Relaxed structures: Hf3N4

Biaxial strain was applied to Hf3N4 in the (001) plane. Positive strain is tensile. The atoms and the rest of the lattice relaxed, so that the only stress is the imposed one.

Hf3N4 (I-43d), +0.8% biaxial strain in the (001) plane, relaxed in PBEsol (VASP):
{"group": "I-42d", "cell": {"a": 7.567, "c": 7.398}, "sites": [["Hf", "4b", 0, 0, 0.5], ["Hf", "8d", 0.129, 0.75, 0.125], ["N", "16e", 0.0222, 0.2266, 0.3518]]}

Hf3N4 (I-43d), +1.6% biaxial strain in the (001) plane, relaxed in PBEsol (VASP):
{"group": "I-42d", "cell": {"a": 7.627, "c": 7.294}, "sites": [["Hf", "4b", 0, 0, 0.5], ["Hf", "8d", 0.1323, 0.75, 0.125], ["N", "16e", 0.0218, 0.2263, 0.3518]]}

Hf3N4 (I-43d), +2.4% biaxial strain in the (001) plane, relaxed in PBEsol (VASP):
{"group": "I-42d", "cell": {"a": 7.687, "c": 7.184}, "sites": [["Hf", "4b", 0, 0, 0.5], ["Hf", "8d", 0.1356, 0.75, 0.125], ["N", "16e", 0.0208, 0.2266, 0.3523]]}

Hf3N4 (I-43d), +2.4% biaxial strain in the (001) plane, other dimensions held, relaxed in PBEsol (VASP):
{"group": "I-42d", "cell": {"a": 7.687, "c": 7.507}, "sites": [["Hf", "4b", 0, 0, 0.5], ["Hf", "8d", 0.128, 0.75, 0.125], ["N", "16e", 0.0277, 0.2219, 0.3471]]}
